Relaxed structures: In5GaP3Sb3

In In5GaP3Sb3, every Ga atom was replaced by B or Al. Each began in the structure of In5GaP3Sb3, and the atoms and the lattice relaxed within its symmetry.

In5GaP3Sb3 (P3m1), relaxed in AM05 (ABINIT):
{"group": "P3m1", "cell": {"a": 4.341, "c": 21.418}, "sites": [["Ga", "1b", "1/3", "2/3", 0.5502], ["In", "1a", 0, 0, 0.4024], ["In", "1a", 0, 0, 0.8509], ["In", "1b", "1/3", "2/3", 0.0355], ["In", "1c", "2/3", "1/3", 0.2192], ["In", "1c", "2/3", "1/3", 0.6959], ["P", "1a", 0, 0, 0.5209], ["P", "1b", "1/3", "2/3", 0.6608], ["P", "1c", "2/3", "1/3", 0.8155], ["Sb", "1a", 0, 0, 0.9831], ["Sb", "1b", "1/3", "2/3", 0.1663], ["Sb", "1c", "2/3", "1/3", 0.3494]]}

In5GaP3Sb3 (P3m1), relaxed in SCAN+rVV10 (VASP):
{"group": "P3m1", "cell": {"a": 4.322, "c": 21.364}, "sites": [["Ga", "1b", "1/3", "2/3", 0.5496], ["In", "1a", 0, 0, 0.4016], ["In", "1a", 0, 0, 0.8521], ["In", "1b", "1/3", "2/3", 0.0357], ["In", "1c", "2/3", "1/3", 0.2188], ["In", "1c", "2/3", "1/3", 0.6963], ["P", "1a", 0, 0, 0.5201], ["P", "1b", "1/3", "2/3", 0.6606], ["P", "1c", "2/3", "1/3", 0.8165], ["Sb", "1a", 0, 0, 0.9838], ["Sb", "1b", "1/3", "2/3", 0.1662], ["Sb", "1c", "2/3", "1/3", 0.3488]]}

In5BP3Sb3 (P3m1), unstable to distortion according to a learned potential, relaxed in r2SCAN (VASP):
{"group": "P3m1", "cell": {"a": 4.286, "c": 21.128}, "sites": [["B", "1b", "1/3", "2/3", 0.5572], ["In", "1a", 0, 0, 0.4127], ["In", "1a", 0, 0, 0.8457], ["In", "1b", "1/3", "2/3", 0.0349], ["In", "1c", "2/3", "1/3", 0.2237], ["In", "1c", "2/3", "1/3", 0.686], ["P", "1a", 0, 0, 0.5317], ["P", "1b", "1/3", "2/3", 0.6486], ["P", "1c", "2/3", "1/3", 0.8076], ["Sb", "1a", 0, 0, 0.9795], ["Sb", "1b", "1/3", "2/3", 0.1673], ["Sb", "1c", "2/3", "1/3", 0.3552]]}

In5BP3Sb3 (P3m1), unstable to distortion according to a learned potential, relaxed in PBEsol (VASP):
{"group": "P3m1", "cell": {"a": 4.247, "c": 21.096}, "sites": [["B", "1b", "1/3", "2/3", 0.5563], ["In", "1a", 0, 0, 0.4153], ["In", "1a", 0, 0, 0.8441], ["In", "1b", "1/3", "2/3", 0.0348], ["In", "1c", "2/3", "1/3", 0.2248], ["In", "1c", "2/3", "1/3", 0.6853], ["P", "1a", 0, 0, 0.5338], ["P", "1b", "1/3", "2/3", 0.6481], ["P", "1c", "2/3", "1/3", 0.8068], ["Sb", "1a", 0, 0, 0.9782], ["Sb", "1b", "1/3", "2/3", 0.1668], ["Sb", "1c", "2/3", "1/3", 0.3557]]}

In5AlP3Sb3 (P3m1), relaxed in r2SCAN (VASP):
{"group": "P3m1", "cell": {"a": 4.348, "c": 21.467}, "sites": [["Al", "1b", "1/3", "2/3", 0.5503], ["In", "1a", 0, 0, 0.4024], ["In", "1a", 0, 0, 0.8511], ["In", "1b", "1/3", "2/3", 0.0354], ["In", "1c", "2/3", "1/3", 0.219], ["In", "1c", "2/3", "1/3", 0.6959], ["P", "1a", 0, 0, 0.5217], ["P", "1b", "1/3", "2/3", 0.66], ["P", "1c", "2/3", "1/3", 0.8153], ["Sb", "1a", 0, 0, 0.9831], ["Sb", "1b", "1/3", "2/3", 0.1663], ["Sb", "1c", "2/3", "1/3", 0.3495]]}

In5AlP3Sb3 (P3m1), relaxed in PBEsol (VASP):
{"group": "P3m1", "cell": {"a": 4.329, "c": 21.349}, "sites": [["Al", "1b", "1/3", "2/3", 0.5503], ["In", "1a", 0, 0, 0.4032], ["In", "1a", 0, 0, 0.8501], ["In", "1b", "1/3", "2/3", 0.0351], ["In", "1c", "2/3", "1/3", 0.2193], ["In", "1c", "2/3", "1/3", 0.6954], ["P", "1a", 0, 0, 0.5225], ["P", "1b", "1/3", "2/3", 0.6607], ["P", "1c", "2/3", "1/3", 0.8152], ["Sb", "1a", 0, 0, 0.9824], ["Sb", "1b", "1/3", "2/3", 0.1661], ["Sb", "1c", "2/3", "1/3", 0.3498]]}

In5AlP3Sb3 (P3m1), relaxed in AM05 (ABINIT):
{"group": "P3m1", "cell": {"a": 4.339, "c": 21.394}, "sites": [["Al", "1b", "1/3", "2/3", 0.5503], ["In", "1a", 0, 0, 0.4029], ["In", "1a", 0, 0, 0.8502], ["In", "1b", "1/3", "2/3", 0.0351], ["In", "1c", "2/3", "1/3", 0.2192], ["In", "1c", "2/3", "1/3", 0.6955], ["P", "1a", 0, 0, 0.5221], ["P", "1b", "1/3", "2/3", 0.6607], ["P", "1c", "2/3", "1/3", 0.8153], ["Sb", "1a", 0, 0, 0.9827], ["Sb", "1b", "1/3", "2/3", 0.1662], ["Sb", "1c", "2/3", "1/3", 0.3497]]}

In5AlP3Sb3 (P3m1), relaxed in SCAN+rVV10 (VASP):
{"group": "P3m1", "cell": {"a": 4.319, "c": 21.333}, "sites": [["Al", "1b", "1/3", "2/3", 0.5501], ["In", "1a", 0, 0, 0.402], ["In", "1a", 0, 0, 0.8514], ["In", "1b", "1/3", "2/3", 0.0353], ["In", "1c", "2/3", "1/3", 0.2186], ["In", "1c", "2/3", "1/3", 0.6962], ["P", "1a", 0, 0, 0.5219], ["P", "1b", "1/3", "2/3", 0.6604], ["P", "1c", "2/3", "1/3", 0.8161], ["Sb", "1a", 0, 0, 0.9832], ["Sb", "1b", "1/3", "2/3", 0.1659], ["Sb", "1c", "2/3", "1/3", 0.349]]}
